Magnetic moments of Zr2Mn3Sb4 (P2/m)

The starting structure is that of Ti2W3As4 (P2/m), with W replaced by Mn, Ti replaced by Zr, and As replaced by Sb.

VASP relaxed the atoms and the lattice in PBE, with PBE PAW potentials (Mn_pv, Zr_sv, Sb), a 520 eV cutoff, Gaussian smearing of 0.1 eV and 3×7×3 k-points along the computed cell's own vectors. The spins are collinear and spin–orbit coupling is left out, so no moment has an orbital part. An atom's moment is the part within a sphere round it, so the atoms' moments needn't add up to the cell's. In a test, such moments on V to Ni lay typically 0.2 to 0.4 μB from measured ordered moments. In a test, a search of spin orders like the one below ended with antiparallel spins for three in four known antiferromagnets, and with parallel ones for seven in eight ferromagnets.

Computing times, on virtual CPUs of a shared Intel Xeon server
Method | k-points | Work | Runs | Total CPU time
PBE (VASP) | 3×7×3 | 1 cell of 18 atoms, relaxed | 25 | 25 h
A total includes any relaxation, mostly from another method's geometry, and further runs for band edges, spin states, other properties or references, whose cells and meshes can differ.

The atoms moved far, or the cell changed much in shape, as it relaxed. So its bonds may not be those of the starting structure. The PBE formation energy is against the pure elements, each relaxed by the same method, and has no fitted corrections. In a test on known compounds, such values lay typically 0.05 eV per atom from measured enthalpies, and over 0.18 in one case of ten. It doesn't show whether the crystal is stable against other compounds.

The crystal is monoclinic (P2/m). Its 18-atom cell in fractional coordinates:
a, b, c = 8.964, 3.954, 10.878 Å; α, β, γ = 90°, 89.6°, 90°
Mn 0 0 0
Mn 0.6943 0 0.3656
Mn 0.1282 0.5 0.1336
Mn 0.8718 0.5 0.8664
Mn 0.3057 0 0.6344
Mn 0.5 0.5 0.5
Zr 0.6899 0 0.6715
Zr 0.8169 0.5 0.1197
Zr 0.1831 0.5 0.8803
Zr 0.3101 0 0.3285
Sb 0.6914 0 0.948
Sb 0.1846 0.5 0.4986
Sb 0.5337 0.5 0.2496
Sb 0.9893 0 0.2603
Sb 0.0107 0 0.7397
Sb 0.4663 0.5 0.7504
Sb 0.8154 0.5 0.5014
Sb 0.3086 0 0.052

Spin moments in μB, in the same order of atoms:
PBE: 1.34 3.34 2.69 2.69 3.34 3.44 −0.11 −0.25 −0.25 −0.11 −0.04 −0.05 −0.02 −0.05 −0.05 −0.02 −0.05 −0.04

Property | Method and value
Net spin moment of the 18-atom cell | PBE gives 15.82 μB
Formation energy | PBE gives −0.215 eV/atom
Volume | PBE gives 21.42 Å³ per atom

In PBE the state given has parallel spins, and no gap or one of under 0.1 eV. Its spins started with sizes of 4 μB on Mn. The crystal was first relaxed from a start with parallel spins, and two other patterns of signs were then tried at that geometry. The first state is the one given. The nearest other had antiparallel spins that don't cancel, with a net moment of 6.77 μB for this cell, and lay 36 meV per atom of Mn above it. An order that wasn't tried may lie lower. The relaxation kept the symmetry of the atoms and their starting spins. Any distortions of under 0.02 Å were then averaged out.